Relaxed structures: WRuO4

Biaxial strain was applied to WRuO4 in the (010) plane. Positive strain is tensile. Indices refer to the conventional cell of the ordered crystal (Cmmm). On the tetragonal axes of the simpler crystal in which Ru and W aren't told apart, (010) is of the type {110}. The atoms and the rest of the lattice relaxed, so that the only stress is the imposed one.

WRuO4 (Cmmm), -2% biaxial strain in the (010) plane, relaxed in PBEsol (GPAW):
{"group": "Cmmm", "cell": {"a": 6.622, "b": 6.885, "c": 2.723}, "sites": [["O", "4h", 0.2149, 0, 0.5], ["O", "4i", 0, 0.2889, 0], ["Ru", "2a", 0, 0, 0], ["W", "2c", 0, 0.5, 0.5]]}

WRuO4 (Cmmm), -1% biaxial strain in the (010) plane, relaxed in PBEsol (GPAW):
{"group": "Cmmm", "cell": {"a": 6.69, "b": 6.858, "c": 2.751}, "sites": [["O", "4h", 0.2151, 0, 0.5], ["O", "4i", 0, 0.29, 0], ["Ru", "2a", 0, 0, 0], ["W", "2c", 0, 0.5, 0.5]]}

WRuO4 (Cmmm), +1% biaxial strain in the (010) plane, relaxed in PBEsol (GPAW):
{"group": "Cmmm", "cell": {"a": 6.804, "b": 6.825, "c": 2.806}, "sites": [["O", "4g", 0.2077, 0.5, 0], ["O", "4j", 0, 0.2158, 0.5], ["Ru", "2a", 0, 0, 0], ["W", "2c", 0, 0.5, 0.5]]}

WRuO4 (Cmmm), +2% biaxial strain in the (010) plane, relaxed in PBEsol (GPAW):
{"group": "Cmmm", "cell": {"a": 6.778, "b": 6.893, "c": 2.834}, "sites": [["O", "4g", 0.2065, 0.5, 0], ["O", "4j", 0, 0.2162, 0.5], ["Ru", "2a", 0, 0, 0], ["W", "2c", 0, 0.5, 0.5]]}

WRuO4 (Cmmm), +2% biaxial strain in the (010) plane, other dimensions held, relaxed in PBEsol (GPAW):
{"group": "Cmmm", "cell": {"a": 6.831, "b": 6.893, "c": 2.834}, "sites": [["O", "4g", 0.2063, 0.5, 0], ["O", "4j", 0, 0.2162, 0.5], ["Ru", "2a", 0, 0, 0], ["W", "2c", 0, 0.5, 0.5]]}
